Relaxed structures: Pb2SnS3

In Pb2SnS3, every Pb atom was replaced by Mg, Cd or Ba. Each began in the structure of Pb2SnS3, and the atoms and the lattice relaxed within its symmetry.

Pb2SnS3 (P-3m1), relaxed in PBEsol (VASP):
{"group": "P-3m1", "cell": {"a": 4.137, "c": 10.13}, "sites": [["Pb", "2d", "1/3", "2/3", 0.1698], ["S", "1a", 0, 0, 0], ["S", "2d", "1/3", "2/3", 0.6594], ["Sn", "1b", 0, 0, 0.5]]}

Pb2SnS3 (P-3m1), relaxed in LDA (GPAW):
{"group": "P-3m1", "cell": {"a": 4.093, "c": 10.018}, "sites": [["Pb", "2d", "1/3", "2/3", 0.1697], ["S", "1a", 0, 0, 0], ["S", "2d", "1/3", "2/3", 0.6593], ["Sn", "1b", 0, 0, 0.5]]}

Mg2SnS3 (P-3m1), relaxed in LDA (GPAW):
{"group": "P-3m1", "cell": {"a": 3.748, "c": 9.396}, "sites": [["Mg", "2d", "1/3", "2/3", 0.1548], ["S", "1a", 0, 0, 0], ["S", "2d", "1/3", "2/3", 0.6945], ["Sn", "1b", 0, 0, 0.5]]}

Ba2SnS3 (P-3m1), unstable to distortion according to a learned potential, relaxed in LDA (GPAW):
{"group": "P-3m1", "cell": {"a": 4.331, "c": 10.535}, "sites": [["Ba", "2d", "1/3", "2/3", 0.1769], ["S", "1a", 0, 0, 0], ["S", "2d", "1/3", "2/3", 0.6499], ["Sn", "1b", 0, 0, 0.5]]}

Cd2SnS3 (P-3m1), held on the lattice of Pb2SnS3, relaxed in PBEsol (VASP):
{"group": "P-3m1", "cell": {"a": 4.137, "c": 10.129}, "sites": [["Cd", "2d", "1/3", "2/3", 0.1601], ["S", "1a", 0, 0, 0], ["S", "2d", "1/3", "2/3", 0.6813], ["Sn", "1b", 0, 0, 0.5]]}

Cd2SnS3 (P-3m1), held on the lattice of Pb2SnS3, relaxed in LDA (GPAW):
{"group": "P-3m1", "cell": {"a": 4.093, "c": 10.019}, "sites": [["Cd", "2d", "1/3", "2/3", 0.1594], ["S", "1a", 0, 0, 0], ["S", "2d", "1/3", "2/3", 0.6831], ["Sn", "1b", 0, 0, 0.5]]}
